Relaxed structures: BaFe2P2O8

A uniaxial stress strained BaFe2P2O8 along [010]. Positive strain is tensile. Indices refer to the conventional cell of the ordered crystal (P-1). On the hexagonal axes of the simpler crystal in which O and P aren't told apart, [010] is of the type <11-20>. The atoms and the rest of the lattice relaxed, so that the only stress is the imposed one.

BaFe2P2O8 (P-1), spin-polarized, relaxed in r2SCAN (VASP):
{"group": "P-1", "cell": {"a": 4.781, "b": 4.793, "c": 8.301, "alpha": 89.51, "beta": 73.9, "gamma": 61.81}, "sites": [["Ba", "1h", 0.5, 0.5, 0.5], ["Fe", "2i", 0.1422, 0.6479, 0.0063], ["O", "2i", 0.0867, 0.0548, 0.1538], ["O", "2i", 0.2131, 0.1463, 0.4165], ["O", "2i", 0.3237, 0.2479, 0.8269], ["O", "2i", 0.4091, 0.3473, 0.1526], ["P", "2i", 0.3446, 0.0761, 0.2251]]}

BaFe2P2O8 (P-1), +0.8% uniaxial strain along [010], spin-polarized, relaxed in r2SCAN (VASP) (doubtful: the cell's symmetry or starting geometry may have kept it from a lower structure):
{"group": "P-1", "cell": {"a": 4.832, "b": 4.857, "c": 8.256, "alpha": 74.11, "beta": 75.03, "gamma": 60.32}, "sites": [["Ba", "1f", 0.5, 0, 0.5], ["Fe", "2i", 0.3186, 0.8575, 0.0066], ["O", "2i", 0.067, 0.247, 0.8334], ["O", "2i", 0.1486, 0.6384, 0.5815], ["O", "2i", 0.2489, 0.1528, 0.1657], ["O", "2i", 0.3497, 0.5571, 0.8512], ["P", "2i", 0.0805, 0.5728, 0.7737]]}

BaFe2P2O8 (P-1), +0.8% uniaxial strain along [010], spin-polarized, relaxed in PBE (VASP) (doubtful: the cell's symmetry or starting geometry may have kept it from a lower structure):
{"group": "P-1", "cell": {"a": 4.882, "b": 4.894, "c": 8.415, "alpha": 74.31, "beta": 75.27, "gamma": 60.27}, "sites": [["Ba", "1f", 0.5, 0, 0.5], ["Fe", "2i", 0.3196, 0.8574, 0.0064], ["O", "2i", 0.0663, 0.2451, 0.8351], ["O", "2i", 0.1481, 0.6359, 0.5857], ["O", "2i", 0.2499, 0.1512, 0.1651], ["O", "2i", 0.3499, 0.5559, 0.8527], ["P", "2i", 0.0797, 0.5716, 0.7764]]}

BaFe2P2O8 (P-1), +1.6% uniaxial strain along [010], spin-polarized, relaxed in r2SCAN (VASP):
{"group": "P-1", "cell": {"a": 4.778, "b": 4.791, "c": 8.328, "alpha": 89.35, "beta": 74.16, "gamma": 61.25}, "sites": [["Ba", "1b", 0, 0, 0.5], ["Fe", "2i", 0.3577, 0.8523, 0.9941], ["O", "2i", 0.0905, 0.1535, 0.8475], ["O", "2i", 0.1795, 0.249, 0.1739], ["O", "2i", 0.2864, 0.3538, 0.5846], ["O", "2i", 0.4117, 0.4463, 0.8467], ["P", "2i", 0.1543, 0.4246, 0.7751]]}

BaFe2P2O8 (P-1), +1.6% uniaxial strain along [010], spin-polarized, relaxed in PBE (VASP):
{"group": "P-1", "cell": {"a": 4.833, "b": 4.843, "c": 8.469, "alpha": 89.31, "beta": 74.15, "gamma": 61.18}, "sites": [["Ba", "1b", 0, 0, 0.5], ["Fe", "2i", 0.3563, 0.8503, 0.994], ["O", "2i", 0.0922, 0.1515, 0.848], ["O", "2i", 0.1807, 0.2488, 0.1718], ["O", "2i", 0.284, 0.355, 0.5876], ["O", "2i", 0.4129, 0.4445, 0.8471], ["P", "2i", 0.1534, 0.4245, 0.7772]]}

BaFe2P2O8 (P-1), +2.4% uniaxial strain along [010], spin-polarized, relaxed in r2SCAN (VASP):
{"group": "P-1", "cell": {"a": 4.781, "b": 4.794, "c": 8.301, "alpha": 89.49, "beta": 73.91, "gamma": 61.73}, "sites": [["Ba", "1b", 0, 0, 0.5], ["Fe", "2i", 0.3577, 0.8521, 0.9939], ["O", "2i", 0.0912, 0.1527, 0.8474], ["O", "2i", 0.1766, 0.2518, 0.1732], ["O", "2i", 0.2869, 0.3536, 0.5835], ["O", "2i", 0.4133, 0.4453, 0.8461], ["P", "2i", 0.1554, 0.4238, 0.7749]]}

BaFe2P2O8 (P-1), +2.4% uniaxial strain along [010], spin-polarized, relaxed in PBE (VASP):
{"group": "P-1", "cell": {"a": 4.835, "b": 4.844, "c": 8.447, "alpha": 89.47, "beta": 73.88, "gamma": 61.7}, "sites": [["Ba", "1b", 0, 0, 0.5], ["Fe", "2i", 0.3562, 0.8496, 0.9938], ["O", "2i", 0.0923, 0.1509, 0.8481], ["O", "2i", 0.1782, 0.2513, 0.171], ["O", "2i", 0.2843, 0.3547, 0.5866], ["O", "2i", 0.4141, 0.4438, 0.8465], ["P", "2i", 0.1541, 0.424, 0.777]]}

BaFe2P2O8 (P-1), +2.4% uniaxial strain along [010], other dimensions held, spin-polarized, relaxed in r2SCAN (VASP):
{"group": "P-1", "cell": {"a": 4.808, "b": 4.909, "c": 8.301, "alpha": 89.5, "beta": 73.99, "gamma": 61.23}, "sites": [["Ba", "1h", 0.5, 0.5, 0.5], ["Fe", "2i", 0.1427, 0.6458, 0.0063], ["O", "2i", 0.0876, 0.0579, 0.152], ["O", "2i", 0.2134, 0.1475, 0.4152], ["O", "2i", 0.3242, 0.2459, 0.8282], ["O", "2i", 0.4098, 0.3425, 0.1516], ["P", "2i", 0.3452, 0.077, 0.2237]]}

BaFe2P2O8 (P-1), +2.4% uniaxial strain along [010], other dimensions held, spin-polarized, relaxed in PBE (VASP):
{"group": "P-1", "cell": {"a": 4.86, "b": 4.96, "c": 8.461, "alpha": 89.39, "beta": 74.15, "gamma": 60.88}, "sites": [["Ba", "1h", 0.5, 0.5, 0.5], ["Fe", "2i", 0.1443, 0.647, 0.006], ["O", "2i", 0.0873, 0.0593, 0.1511], ["O", "2i", 0.2155, 0.1465, 0.4114], ["O", "2i", 0.3215, 0.2473, 0.8297], ["O", "2i", 0.408, 0.3444, 0.1511], ["P", "2i", 0.3464, 0.0769, 0.2214]]}
